Relaxed structures: Sn2SSe

In Sn2SSe, every Sn atom was replaced by Cd or Pb. Each began in the structure of Sn2SSe, and the atoms and the lattice relaxed within its symmetry.

Cd2SSe (R-3m), held on the lattice of Sn2SSe, relaxed in PBEsol (GPAW):
{"group": "R-3m", "cell": {"a": 4.131, "c": 20.169}, "sites": [["Cd", "6c", 0, 0, 0.2531], ["S", "3a", 0, 0, 0], ["Se", "3b", 0, 0, 0.5]]}
